Relaxed structures: CuAlC2O6

In CuAlC2O6, every Cu atom was replaced by Li, Ag or Au. Each began in the structure of CuAlC2O6, and the atoms and the lattice relaxed within its symmetry.

CuAlC2O6 (R-3), unstable to distortion according to a learned potential, relaxed in LDA (VASP):
{"group": "R-3", "cell": {"a": 4.537, "c": 14.473}, "sites": [["Al", "3b", 0, 0, 0.5], ["C", "6c", 0, 0, 0.2406], ["Cu", "3a", 0, 0, 0], ["O", "18f", 0.0312, 0.7332, 0.2418]]}
